K2LuGaO4 (P2/m)

This crystal was derived from K2ScInO4 (P2/m) by replacing Sc by Lu, then replacing In by Ga.

Our DFT code relaxed the cell in r2SCAN, with our DFT code's soft PAW datasets, plane waves to 500 eV, Gaussian smearing of 0.02 eV. That geometry also served for the hybrid HSE06 (VASP). A copy was also relaxed with PBEsol (our DFT code) and the machine-learned potential MACE-MPA-0+D3(BJ).

Computing times, on virtual CPUs of a shared AMD EPYC server
Method | k-points | One run
r2SCAN (our DFT code) | 5×8×4 | 57 s on 1 CPU
PBEsol (our DFT code) | 5×8×4 | 28 s on 1 CPU
r2SCAN (our DFT code, second run) | 5×8×4 | 34 s on 1 CPU
MVS (VASP) | 5×8×4 | not given
DD-RSH-CAM (VASP) | 3×4×3 | not given
HSE06 (VASP) | 3×4×3 | not given
HSE06+BSE (VASP) | 5×7×4 | not given
MACE-MPA-0+D3(BJ) | n/a | under 1 s on 1 CPU
One run is the wall time to compute the 8-atom cell from scratch, at fixed geometry with those k-points, plus any analysis of its bands, orbitals and charges, which differs between methods. One run of DD-RSH-CAM (VASP) leaves out the run for its permittivity. The time of a method with +BSE in its name includes its semilocal bands and screening, but not the run whose gap it borrows.

Monoclinic, P2/m (No. 10), with a = 5.540 Å, b = 3.232 Å, c = 6.401 Å, β = 107.0°
O 2m (0.247, 0, 0.681), 2n (0.291, 1/2, 0.323)
K 1a (0, 0, 0), 1e (1/2, 1/2, 0)
Lu 1f (0, 1/2, 1/2)
Ga 1g (1/2, 0, 1/2)

K has 6 O at 2.65 to 2.77 Å; Lu has 6 O at 2.21 to 2.23 Å; Ga has 6 O at 2.06 to 2.11 Å.

Property | r2SCAN | HSE06 | PBEsol | MACE-MPA-0+D3(BJ)
Band gap (eV) | 2.99 | 4.25 | 2.34 | n/a
Formation energy (eV/atom) | −2.386 | n/a | −2.223 | −2.463
Volume per atom (Å³) | 13.70 | n/a | 13.59 | 13.74
Mean static permittivity | 19.2 | n/a | 19.4 | n/a
Bulk modulus (GPa) | n/a | n/a | 102 | 97
Harmonic-mean electron mass (m_e) | 0.346 | n/a | 0.321 | n/a
Mean electronic permittivity | 3.56 | n/a | 3.90 | n/a
Shear modulus (GPa) | n/a | n/a | 55 | 53
Debye temperature from elasticity (K) | n/a | n/a | 424 | 416

In r2SCAN the gap is nearly direct; the valence edge is mainly O p and Lu f. The hybrid DD-RSH-CAM in the program VASP disagrees on the band gap, giving 6.00 eV. Excitons were added by the Bethe-Salpeter equation (HSE06+BSE, in VASP), on r2SCAN bands moved rigidly to the gap of HSE06. The equation's k-mesh and limited bands can put its refractive index 5% off, or 10% near the absorption edge. HSE06's gap is often 1 to 3 eV too narrow in a wide-gap crystal, and about 1 eV in a thin film, which puts the excitons too low by as much, and an index up to 15% too high. In HSE06+BSE, the mean refractive index at 589 nm is 1.97.

At 0 K, r2SCAN finds no imaginary vibration at the zone centre.